Relaxed structures: Ba2Nb5O9

In Ba2Nb5O9, one Nb atom in 10 (5-fold site) was replaced by Na, Cd or In. All runs used one cell of 32 atoms, in which the atoms and the lattice relaxed.

Na substituting for Nb (5-fold site) in Ba2Nb5O9 (P4/mmm), 1 in 10, relaxed in r2SCAN:
{"group": "I4mm", "cell": {"a": 5.925, "c": 24.646}, "sites": [["Ba", "4b", 0, 0.5, 0.0915], ["Ba", "4b", 0, 0.5, 0.4166], ["Na", "2a", 0, 0, 0.1597], ["Nb", "2a", 0, 0, 0.3302], ["Nb", "2a", 0, 0, 0.4996], ["Nb", "2a", 0, 0, 0.6706], ["Nb", "2a", 0, 0, 0.831], ["Nb", "2a", 0, 0, 0.999], ["Nb", "8c", 0.243, 0.243, 0.7502], ["O", "2a", 0, 0, 0.0736], ["O", "2a", 0, 0, 0.4191], ["O", "2a", 0, 0, 0.5788], ["O", "2a", 0, 0, 0.9176], ["O", "4b", 0, 0.5, 0.2496], ["O", "8c", 0.2401, 0.2401, 0.6668], ["O", "8c", 0.2485, 0.2485, 0.3367], ["O", "8c", 0.2485, 0.2485, 0.4977]]}

Na substituting for Nb (5-fold site) in Ba2Nb5O9 (P4/mmm), 1 in 10, relaxed in PBEsol:
{"group": "I4mm", "cell": {"a": 5.889, "c": 24.462}, "sites": [["Ba", "4b", 0, 0.5, 0.0915], ["Ba", "4b", 0, 0.5, 0.4166], ["Na", "2a", 0, 0, 0.1601], ["Nb", "2a", 0, 0, 0.3313], ["Nb", "2a", 0, 0, 0.4997], ["Nb", "2a", 0, 0, 0.6703], ["Nb", "2a", 0, 0, 0.8315], ["Nb", "2a", 0, 0, 0.9989], ["Nb", "8c", 0.244, 0.244, 0.7501], ["O", "2a", 0, 0, 0.074], ["O", "2a", 0, 0, 0.4186], ["O", "2a", 0, 0, 0.5797], ["O", "2a", 0, 0, 0.9171], ["O", "4b", 0, 0.5, 0.2495], ["O", "8c", 0.2406, 0.2406, 0.6664], ["O", "8c", 0.2485, 0.2485, 0.4975], ["O", "8c", 0.2488, 0.2488, 0.3368]]}

Na substituting for Nb (5-fold site) in Ba2Nb5O9 (P4/mmm), 1 in 10, relaxed in r2SCAN+SOC:
{"group": "I4mm", "cell": {"a": 5.925, "c": 24.647}, "sites": [["Ba", "4b", 0, 0.5, 0.0914], ["Ba", "4b", 0, 0.5, 0.4166], ["Na", "2a", 0, 0, 0.1597], ["Nb", "2a", 0, 0, 0.3303], ["Nb", "2a", 0, 0, 0.4996], ["Nb", "2a", 0, 0, 0.6706], ["Nb", "2a", 0, 0, 0.831], ["Nb", "2a", 0, 0, 0.999], ["Nb", "8c", 0.243, 0.243, 0.7502], ["O", "2a", 0, 0, 0.0736], ["O", "2a", 0, 0, 0.4191], ["O", "2a", 0, 0, 0.5789], ["O", "2a", 0, 0, 0.9175], ["O", "4b", 0, 0.5, 0.2496], ["O", "8c", 0.2401, 0.2401, 0.6668], ["O", "8c", 0.2485, 0.2485, 0.3367], ["O", "8c", 0.2485, 0.2485, 0.4977]]}

Na substituting for Nb (5-fold site) in Ba2Nb5O9 (P4/mmm), 1 in 10, relaxed in HSE06:
{"group": "I4mm", "cell": {"a": 5.901, "c": 24.584}, "sites": [["Ba", "4b", 0, 0.5, 0.0922], ["Ba", "4b", 0, 0.5, 0.4167], ["Na", "2a", 0, 0, 0.1596], ["Nb", "2a", 0, 0, 0.3299], ["Nb", "2a", 0, 0, 0.4994], ["Nb", "2a", 0, 0, 0.6711], ["Nb", "2a", 0, 0, 0.8309], ["Nb", "2a", 0, 0, 0.9988], ["Nb", "8c", 0.2427, 0.2427, 0.7505], ["O", "2a", 0, 0, 0.073], ["O", "2a", 0, 0, 0.4191], ["O", "2a", 0, 0, 0.5783], ["O", "2a", 0, 0, 0.9176], ["O", "4b", 0, 0.5, 0.2497], ["O", "8c", 0.2393, 0.2393, 0.6669], ["O", "8c", 0.2483, 0.2483, 0.3364], ["O", "8c", 0.2484, 0.2484, 0.4974]]}

Cd substituting for Nb (5-fold site) in Ba2Nb5O9 (P4/mmm), 1 in 10, relaxed in r2SCAN:
{"group": "I4mm", "cell": {"a": 5.959, "c": 24.464}, "sites": [["Ba", "4b", 0, 0.5, 0.0877], ["Ba", "4b", 0, 0.5, 0.4168], ["Cd", "2a", 0, 0, 0.17], ["Nb", "2a", 0, 0, 0.3311], ["Nb", "2a", 0, 0, 0.4998], ["Nb", "2a", 0, 0, 0.6698], ["Nb", "2a", 0, 0, 0.8316], ["Nb", "2a", 0, 0, 0.9998], ["Nb", "8c", 0.2426, 0.2426, 0.7505], ["O", "2a", 0, 0, 0.0767], ["O", "2a", 0, 0, 0.4187], ["O", "2a", 0, 0, 0.5789], ["O", "2a", 0, 0, 0.9187], ["O", "4b", 0, 0.5, 0.2484], ["O", "8c", 0.2363, 0.2363, 0.6639], ["O", "8c", 0.2489, 0.2489, 0.3369], ["O", "8c", 0.2492, 0.2492, 0.4985]]}

Cd substituting for Nb (5-fold site) in Ba2Nb5O9 (P4/mmm), 1 in 10, relaxed in PBEsol:
{"group": "I4mm", "cell": {"a": 5.923, "c": 24.272}, "sites": [["Ba", "4b", 0, 0.5, 0.0878], ["Ba", "4b", 0, 0.5, 0.4168], ["Cd", "2a", 0, 0, 0.1709], ["Nb", "2a", 0, 0, 0.3317], ["Nb", "2a", 0, 0, 0.4999], ["Nb", "2a", 0, 0, 0.6695], ["Nb", "2a", 0, 0, 0.8321], ["Nb", "2a", 0, 0, 0], ["Nb", "8c", 0.2438, 0.2438, 0.7502], ["O", "2a", 0, 0, 0.0773], ["O", "2a", 0, 0, 0.4185], ["O", "2a", 0, 0, 0.5796], ["O", "2a", 0, 0, 0.9183], ["O", "4b", 0, 0.5, 0.2484], ["O", "8c", 0.2365, 0.2365, 0.6634], ["O", "8c", 0.2492, 0.2492, 0.337], ["O", "8c", 0.2492, 0.2492, 0.4985]]}

Cd substituting for Nb (5-fold site) in Ba2Nb5O9 (P4/mmm), 1 in 10, relaxed in r2SCAN+SOC:
{"group": "I4mm", "cell": {"a": 5.959, "c": 24.461}, "sites": [["Ba", "4b", 0, 0.5, 0.0877], ["Ba", "4b", 0, 0.5, 0.4168], ["Cd", "2a", 0, 0, 0.1699], ["Nb", "2a", 0, 0, 0.3311], ["Nb", "2a", 0, 0, 0.4998], ["Nb", "2a", 0, 0, 0.6698], ["Nb", "2a", 0, 0, 0.8316], ["Nb", "2a", 0, 0, 0.9998], ["Nb", "8c", 0.2426, 0.2426, 0.7504], ["O", "2a", 0, 0, 0.0767], ["O", "2a", 0, 0, 0.4187], ["O", "2a", 0, 0, 0.5789], ["O", "2a", 0, 0, 0.9187], ["O", "4b", 0, 0.5, 0.2484], ["O", "8c", 0.2364, 0.2364, 0.6639], ["O", "8c", 0.2489, 0.2489, 0.3369], ["O", "8c", 0.2492, 0.2492, 0.4985]]}

Cd substituting for Nb (5-fold site) in Ba2Nb5O9 (P4/mmm), 1 in 10, relaxed in HSE06:
{"group": "I4mm", "cell": {"a": 5.933, "c": 24.398}, "sites": [["Ba", "4b", 0, 0.5, 0.0881], ["Ba", "4b", 0, 0.5, 0.4172], ["Cd", "2a", 0, 0, 0.1696], ["Nb", "2a", 0, 0, 0.3307], ["Nb", "2a", 0, 0, 0.4996], ["Nb", "2a", 0, 0, 0.6703], ["Nb", "2a", 0, 0, 0.8313], ["Nb", "2a", 0, 0, 0.9995], ["Nb", "8c", 0.2423, 0.2423, 0.7507], ["O", "2a", 0, 0, 0.076], ["O", "2a", 0, 0, 0.4188], ["O", "2a", 0, 0, 0.5784], ["O", "2a", 0, 0, 0.9187], ["O", "4b", 0, 0.5, 0.2486], ["O", "8c", 0.236, 0.236, 0.6642], ["O", "8c", 0.249, 0.249, 0.3367], ["O", "8c", 0.2492, 0.2492, 0.4983]]}

In substituting for Nb (5-fold site) in Ba2Nb5O9 (P4/mmm), 1 in 10, relaxed in r2SCAN:
{"group": "I4mm", "cell": {"a": 5.947, "c": 24.422}, "sites": [["Ba", "4b", 0, 0.5, 0.0852], ["Ba", "4b", 0, 0.5, 0.4167], ["In", "2a", 0, 0, 0.168], ["Nb", "2a", 0, 0, 0.3316], ["Nb", "2a", 0, 0, 0.5001], ["Nb", "2a", 0, 0, 0.6694], ["Nb", "2a", 0, 0, 0.8317], ["Nb", "2a", 0, 0, 0.9998], ["Nb", "8c", 0.2441, 0.2441, 0.7507], ["O", "2a", 0, 0, 0.0797], ["O", "2a", 0, 0, 0.4191], ["O", "2a", 0, 0, 0.5796], ["O", "2a", 0, 0, 0.9197], ["O", "4b", 0, 0.5, 0.2487], ["O", "8c", 0.24, 0.24, 0.6628], ["O", "8c", 0.2496, 0.2496, 0.3371], ["O", "8c", 0.2498, 0.2498, 0.9995]]}

In substituting for Nb (5-fold site) in Ba2Nb5O9 (P4/mmm), 1 in 10, relaxed in PBEsol:
{"group": "I4mm", "cell": {"a": 5.912, "c": 24.25}, "sites": [["Ba", "4b", 0, 0.5, 0.0851], ["Ba", "4b", 0, 0.5, 0.4167], ["In", "2a", 0, 0, 0.1688], ["Nb", "2a", 0, 0, 0.3323], ["Nb", "2a", 0, 0, 0.5001], ["Nb", "2a", 0, 0, 0.6689], ["Nb", "2a", 0, 0, 0.8323], ["Nb", "2a", 0, 0, 0], ["Nb", "8c", 0.2448, 0.2448, 0.7505], ["O", "2a", 0, 0, 0.0801], ["O", "2a", 0, 0, 0.4187], ["O", "2a", 0, 0, 0.5802], ["O", "2a", 0, 0, 0.9192], ["O", "4b", 0, 0.5, 0.2488], ["O", "8c", 0.2396, 0.2396, 0.6625], ["O", "8c", 0.2497, 0.2497, 0.3371], ["O", "8c", 0.2498, 0.2498, 0.9994]]}

In substituting for Nb (5-fold site) in Ba2Nb5O9 (P4/mmm), 1 in 10, relaxed in r2SCAN+SOC:
{"group": "I4mm", "cell": {"a": 5.947, "c": 24.423}, "sites": [["Ba", "4b", 0, 0.5, 0.0852], ["Ba", "4b", 0, 0.5, 0.4167], ["In", "2a", 0, 0, 0.168], ["Nb", "2a", 0, 0, 0.3316], ["Nb", "2a", 0, 0, 0.5001], ["Nb", "2a", 0, 0, 0.6694], ["Nb", "2a", 0, 0, 0.8317], ["Nb", "2a", 0, 0, 0.9998], ["Nb", "8c", 0.244, 0.244, 0.7507], ["O", "2a", 0, 0, 0.0797], ["O", "2a", 0, 0, 0.4191], ["O", "2a", 0, 0, 0.5796], ["O", "2a", 0, 0, 0.9197], ["O", "4b", 0, 0.5, 0.2487], ["O", "8c", 0.2401, 0.2401, 0.6628], ["O", "8c", 0.2496, 0.2496, 0.3371], ["O", "8c", 0.2498, 0.2498, 0.9995]]}

In substituting for Nb (5-fold site) in Ba2Nb5O9 (P4/mmm), 1 in 10, relaxed in HSE06:
{"group": "I4mm", "cell": {"a": 5.922, "c": 24.334}, "sites": [["Ba", "4b", 0, 0.5, 0.0855], ["Ba", "4b", 0, 0.5, 0.4171], ["In", "2a", 0, 0, 0.1679], ["Nb", "2a", 0, 0, 0.3312], ["Nb", "2a", 0, 0, 0.5001], ["Nb", "2a", 0, 0, 0.6698], ["Nb", "2a", 0, 0, 0.8313], ["Nb", "2a", 0, 0, 0.9997], ["Nb", "8c", 0.244, 0.244, 0.7508], ["O", "2a", 0, 0, 0.0792], ["O", "2a", 0, 0, 0.4193], ["O", "2a", 0, 0, 0.5791], ["O", "2a", 0, 0, 0.9199], ["O", "4b", 0, 0.5, 0.2489], ["O", "8c", 0.2398, 0.2398, 0.6629], ["O", "8c", 0.2497, 0.2497, 0.3368], ["O", "8c", 0.2498, 0.2498, 0.9994]]}
